Relaxed structures: InAl2NSb2

In InAl2NSb2, every Sb atom was replaced by P or As. Each began in the structure of InAl2NSb2, and the atoms and the lattice relaxed within its symmetry.

InAl2NSb2 (Cm), relaxed in MS-B86bl (VASP):
{"group": "Cm", "cell": {"a": 13.961, "b": 3.133, "c": 6.607, "beta": 106.11}, "sites": [["Al", "2a", 0.0229, 0, 0.9626], ["Al", "2a", 0.1645, 0.5, 0.7501], ["In", "2a", 0.308, 0, 0.2079], ["N", "2a", 0.1238, 0, 0.8393], ["Sb", "2a", 0.0366, 0.5, 0.3201], ["Sb", "2a", 0.3441, 0.5, 0.67]]}

InAl2NSb2 (Cm), relaxed in r2SCAN+SOC (our DFT code):
{"group": "Cm", "cell": {"a": 13.92, "b": 3.138, "c": 6.643, "beta": 105.74}, "sites": [["Al", "2a", 0.0237, 0, 0.9588], ["Al", "2a", 0.162, 0.5, 0.7441], ["In", "2a", 0.3102, 0, 0.2284], ["N", "2a", 0.1213, 0, 0.8284], ["Sb", "2a", 0.0387, 0.5, 0.311], ["Sb", "2a", 0.3442, 0.5, 0.6794]]}

InAl2NSb2 (Cm), relaxed in HISS (our DFT code):
{"group": "Cm", "cell": {"a": 13.823, "b": 3.145, "c": 6.561, "beta": 106.09}, "sites": [["Al", "2a", 0.0272, 0, 0.9684], ["Al", "2a", 0.1574, 0.5, 0.7378], ["In", "2a", 0.312, 0, 0.2217], ["N", "2a", 0.1207, 0, 0.8272], ["Sb", "2a", 0.0378, 0.5, 0.3075], ["Sb", "2a", 0.3448, 0.5, 0.6873]]}

InAl2NSb2 (Cm), relaxed in HSE06 (our DFT code):
{"group": "Cm", "cell": {"a": 13.806, "b": 3.151, "c": 6.553, "beta": 106.43}, "sites": [["Al", "2a", 0.0281, 0, 0.9738], ["Al", "2a", 0.159, 0.5, 0.7388], ["In", "2a", 0.3053, 0, 0.2008], ["N", "2a", 0.1254, 0, 0.839], ["Sb", "2a", 0.036, 0.5, 0.314], ["Sb", "2a", 0.3463, 0.5, 0.6837]]}

InAl2NSb2 (Cm), relaxed in LDA (CP2K):
{"group": "Cm", "cell": {"a": 13.588, "b": 3.109, "c": 6.44, "beta": 106.76}, "sites": [["Al", "2a", 0.026, 0, 0.9708], ["Al", "2a", 0.1643, 0.5, 0.7434], ["In", "2a", 0.2988, 0, 0.1903], ["N", "2a", 0.132, 0, 0.8546], ["Sb", "2a", 0.0327, 0.5, 0.323], ["Sb", "2a", 0.3463, 0.5, 0.6679]]}

InAl2NP2 (Cm), relaxed in PBEsol (our DFT code):
{"group": "Cm", "cell": {"a": 12.351, "b": 3.653, "c": 5.187, "beta": 113.59}, "sites": [["Al", "2a", 0.0234, 0, 0.9867], ["Al", "2a", 0.1614, 0.5, 0.7198], ["In", "2a", 0.3148, 0, 0.2824], ["N", "2a", 0.1544, 0, 0.8839], ["P", "2a", 0.0146, 0.5, 0.2562], ["P", "2a", 0.3315, 0.5, 0.6211]]}

InAl2NP2 (Cm), relaxed in r2SCAN+SOC (our DFT code):
{"group": "Cm", "cell": {"a": 12.37, "b": 3.659, "c": 5.206, "beta": 113.58}, "sites": [["Al", "2a", 0.0233, 0, 0.9872], ["Al", "2a", 0.1613, 0.5, 0.7178], ["In", "2a", 0.3151, 0, 0.2833], ["N", "2a", 0.1538, 0, 0.8847], ["P", "2a", 0.0149, 0.5, 0.2556], ["P", "2a", 0.3316, 0.5, 0.6214]]}

InAl2NP2 (Cm), relaxed in HISS (our DFT code):
{"group": "Cm", "cell": {"a": 12.302, "b": 3.639, "c": 5.181, "beta": 113.67}, "sites": [["Al", "2a", 0.0234, 0, 0.9868], ["Al", "2a", 0.1614, 0.5, 0.718], ["In", "2a", 0.315, 0, 0.2832], ["N", "2a", 0.1546, 0, 0.8876], ["P", "2a", 0.0143, 0.5, 0.2552], ["P", "2a", 0.3314, 0.5, 0.6192]]}

InAl2NP2 (Cm), relaxed in HSE06 (our DFT code):
{"group": "Cm", "cell": {"a": 12.355, "b": 3.654, "c": 5.198, "beta": 113.56}, "sites": [["Al", "2a", 0.0234, 0, 0.9869], ["Al", "2a", 0.1613, 0.5, 0.7181], ["In", "2a", 0.3148, 0, 0.2827], ["N", "2a", 0.1543, 0, 0.8857], ["P", "2a", 0.0147, 0.5, 0.2556], ["P", "2a", 0.3316, 0.5, 0.6209]]}

InAl2NP2 (Cm), relaxed in LDA (CP2K):
{"group": "Cm", "cell": {"a": 12.259, "b": 3.625, "c": 5.158, "beta": 113.65}, "sites": [["Al", "2a", 0.3387, 0, 0.2807], ["Al", "2a", 0.4765, 0.5, 0.0129], ["In", "2a", 0.1851, 0.5, 0.7173], ["N", "2a", 0.3462, 0.5, 0.1164], ["P", "2a", 0.1684, 0, 0.3783], ["P", "2a", 0.4852, 0, 0.7443]]}

InAl2NAs2 (Cm), relaxed in MS-B86bl (VASP):
{"group": "Cm", "cell": {"a": 12.75, "b": 3.764, "c": 5.36, "beta": 113.45}, "sites": [["Al", "2a", 0.0273, 0, 0.9852], ["Al", "2a", 0.1612, 0.5, 0.7284], ["As", "2a", 0.0149, 0.5, 0.2576], ["As", "2a", 0.3317, 0.5, 0.6213], ["In", "2a", 0.3112, 0, 0.2741], ["N", "2a", 0.1538, 0, 0.8833]]}

InAl2NAs2 (Cm), relaxed in r2SCAN+SOC (our DFT code):
{"group": "Cm", "cell": {"a": 12.684, "b": 3.743, "c": 5.323, "beta": 113.37}, "sites": [["Al", "2a", 0.339, 0, 0.2735], ["Al", "2a", 0.4731, 0.5, 0.0149], ["As", "2a", 0.1683, 0, 0.3784], ["As", "2a", 0.4851, 0, 0.7426], ["In", "2a", 0.1886, 0.5, 0.7258], ["N", "2a", 0.346, 0.5, 0.1148]]}

InAl2NAs2 (Cm), relaxed in HISS (our DFT code):
{"group": "Cm", "cell": {"a": 12.613, "b": 3.726, "c": 5.293, "beta": 113.46}, "sites": [["Al", "2a", 0.027, 0, 0.9849], ["Al", "2a", 0.1612, 0.5, 0.7264], ["As", "2a", 0.0143, 0.5, 0.2569], ["As", "2a", 0.3314, 0.5, 0.6192], ["In", "2a", 0.3114, 0, 0.2743], ["N", "2a", 0.1548, 0, 0.8884]]}

InAl2NAs2 (Cm), held on the lattice of InAl2NSb2, relaxed in r2SCAN (our DFT code):
{"group": "Cm", "cell": {"a": 13.923, "b": 3.138, "c": 6.639, "beta": 105.81}, "sites": [["Al", "2a", 0.0174, 0, 0.9555], ["Al", "2a", 0.1578, 0.5, 0.7347], ["As", "2a", 0.0387, 0.5, 0.2639], ["As", "2a", 0.3385, 0.5, 0.6973], ["In", "2a", 0.3375, 0, 0.294], ["N", "2a", 0.1101, 0, 0.8046]]}

InAl2NAs2 (Cm), held on the lattice of InAl2NSb2, relaxed in PBEsol (our DFT code):
{"group": "Cm", "cell": {"a": 13.682, "b": 3.109, "c": 6.523, "beta": 106.1}, "sites": [["Al", "2a", 0.345, 0, 0.2802], ["Al", "2a", 0.4811, 0.5, 0.0379], ["As", "2a", 0.1602, 0, 0.305], ["As", "2a", 0.4592, 0, 0.7203], ["In", "2a", 0.1658, 0.5, 0.7134], ["N", "2a", 0.3888, 0.5, 0.1932]]}

InAl2NAs2 (Cm), held on the lattice of InAl2NSb2, relaxed in r2SCAN+SOC (our DFT code):
{"group": "Cm", "cell": {"a": 13.92, "b": 3.138, "c": 6.642, "beta": 105.77}, "sites": [["Al", "2a", 0.0171, 0, 0.9552], ["Al", "2a", 0.1583, 0.5, 0.7361], ["As", "2a", 0.0384, 0.5, 0.2634], ["As", "2a", 0.3385, 0.5, 0.6969], ["In", "2a", 0.3374, 0, 0.2933], ["N", "2a", 0.1103, 0, 0.805]]}

InAl2NAs2 (Cm), held on the lattice of InAl2NSb2, relaxed in HISS (our DFT code):
{"group": "Cm", "cell": {"a": 13.827, "b": 3.146, "c": 6.565, "beta": 106.09}, "sites": [["Al", "2a", 0.0148, 0, 0.9454], ["Al", "2a", 0.1608, 0.5, 0.7408], ["As", "2a", 0.036, 0.5, 0.2625], ["As", "2a", 0.3382, 0.5, 0.6869], ["In", "2a", 0.3386, 0, 0.3099], ["N", "2a", 0.1116, 0, 0.8045]]}

InAl2NAs2 (Cm), held on the lattice of InAl2NSb2, relaxed in HSE06 (our DFT code):
{"group": "Cm", "cell": {"a": 13.806, "b": 3.15, "c": 6.554, "beta": 106.41}, "sites": [["Al", "2a", 0.0158, 0, 0.9487], ["Al", "2a", 0.158, 0.5, 0.7309], ["As", "2a", 0.0387, 0.5, 0.2697], ["As", "2a", 0.3382, 0.5, 0.6889], ["In", "2a", 0.3381, 0, 0.3078], ["N", "2a", 0.1112, 0, 0.8039]]}

InAl2NAs2 (Cm), held on the lattice of InAl2NSb2, relaxed in LDA (CP2K):
{"group": "Cm", "cell": {"a": 13.579, "b": 3.107, "c": 6.443, "beta": 106.68}, "sites": [["Al", "2a", 0.3458, 0, 0.2816], ["Al", "2a", 0.48, 0.5, 0.0375], ["As", "2a", 0.1605, 0, 0.3058], ["As", "2a", 0.4595, 0, 0.7196], ["In", "2a", 0.1663, 0.5, 0.7125], ["N", "2a", 0.3879, 0.5, 0.193]]}
